Relaxed structures: CeLaTe6

Sheets with different numbers of (001) layers were taken from layered CeLaTe6, stacked as in the bulk. Indices refer to the conventional cell of the ordered crystal (Amm2). Each sheet stands free in vacuum, and its atoms and in-plane lattice relaxed.

CeLaTe6 (Amm2), spin-polarized, relaxed in PBE+D3(BJ):
{"group": "Amm2", "cell": {"a": 4.378, "b": 4.366, "c": 25.526}, "sites": [["Ce", "2a", 0, 0, 0.1671], ["La", "2b", 0.5, 0, 0.832], ["Te", "2a", 0, 0, 0.294], ["Te", "2a", 0, 0, 0.5708], ["Te", "2a", 0, 0, 0.9322], ["Te", "2b", 0.5, 0, 0.0707], ["Te", "2b", 0.5, 0, 0.4319], ["Te", "2b", 0.5, 0, 0.7013]]}

A sheet of CeLaTe6 (Amm2), 1 layer, spin-polarized, relaxed in PBE+D3(BJ):
8
Lattice="4.3855 0 0 0 4.3855 0 0 0 22.2271" pbc="T T F"
Te 0 0 6.511
Te 2.193 2.193 6.511
La 2.193 0 9.067
Te 0 2.193 10.032
Te 2.193 0 12.397
Ce 0 2.193 13.27
Te 0 0 15.707
Te 2.193 2.193 15.707

A sheet of CeLaTe6 (Amm2), 2 layers, spin-polarized, relaxed in PBE+D3(BJ):
16
Lattice="4.3821 0 0 0 4.3816 0 0 0 34.9885" pbc="T T F"
Te 0 0 6.545
Te 2.191 2.191 6.545
La 2.191 0 9.101
Te 0 2.191 10.068
Te 2.191 0 12.429
Ce 0 2.191 13.305
Te 0 0 15.733
Te 2.191 2.191 15.737
Te 0 2.191 19.241
Te 2.191 0 19.25
La 2.191 2.191 21.792
Te 0 0 22.762
Te 2.191 2.191 25.123
Ce 0 0 25.996
Te 2.191 0 28.434
Te 0 2.191 28.435
